Crystal record: CrMoAg6S8 (Amm2)

CrMoAg6S8 was modelled from CrAg3S4 (I-42m) by replacing 50% of the Cr by Mo in an ordered pattern.

The geometry is from PBEsol (VASP, 500 eV cutoff) under symmetry constraints. Single-point runs followed with r2SCAN (VASP). Values from the machine-learned potential SevenNet-0 follow a separate relaxation.

Computing times, on virtual CPUs of a shared AMD EPYC server
Method | k-points | One run
PBEsol (VASP) | 5×5×4 | not given
r2SCAN (VASP) | 5×5×4 | not given
OFR2 (VASP) | 5×5×4 | not given
HSE06 (VASP) | 3×3×2 | not given
SevenNet-0 | n/a | under 1 s on 1 CPU
PBEsol+DMFT (w2dynamics) | 6×6×4 | 25 min on 16 CPUs
One run is the wall time to compute the 16-atom cell from scratch, at fixed geometry with those k-points, plus any analysis of its bands, orbitals and charges, which differs between methods. DMFT's k-points and times are for primitive cells, which can have fewer atoms, and one run covers its bands and all the iterations of its loop.

The formation energy's elemental references include the S8 molecule. The spins were started parallel, and another order may lie lower.

The crystal is orthorhombic (Amm2). Its primitive cell in POSCAR format:
CrMoAg6S8
1.0
-2.8144 2.8144 5.4149
2.8144 -2.8144 5.4149
5.6154 5.6154 0
S Mo Cr Ag
8 1 1 6
Direct
0.154 0.6132 0
0.6649 0.1096 0.5
0.1127 0.1127 0.2736
0.6174 0.6174 0.7707
0.6132 0.154 0
0.1096 0.6649 0.5
0.6174 0.6174 0.2293
0.1127 0.1127 0.7264
0.5002 0.5002 0
0.0015 0.0015 0.5
0.0058 0.0058 0
0.4901 0.4901 0.5
0.0059 0.4944 0.2564
0.4944 0.0059 0.7436
0.4944 0.0059 0.2564
0.0059 0.4944 0.7436

At 0 K, SevenNet-0 finds no imaginary vibration in a supercell of 64 atoms. Its PBEsol energy of mixing from CrAg3S4 and MoAg3S4 in the I-42m structure is −11 meV/atom.

Method | Band gap (eV) | Formation energy (eV/atom) | Spin moment per atom (μB) | Volume per atom (Å³)
PBEsol | 0.00 | −0.222 | 0.12 | 21.39
SevenNet-0 | n/a | −0.246 | n/a | 23.08
r2SCAN | 0.26 | n/a | 0.12 | n/a

It has no band gap in PBEsol. Dynamical mean-field theory (PBEsol+DMFT in w2dynamics; U = 4.5 eV and J = 0.7 eV on Cr d; U = 3.2 eV and J = 0.53 eV on Mo d; a static U of 3 eV on S p) describes the paramagnet at 600 K. Such results depend on U and J, and some true Mott insulators stay metals. The paramagnet is a bad metal, in which d electrons of Cr scatter too strongly to form quasiparticles, so it has no mass enhancement. It has unscreened d moments of up to 1.9 μB.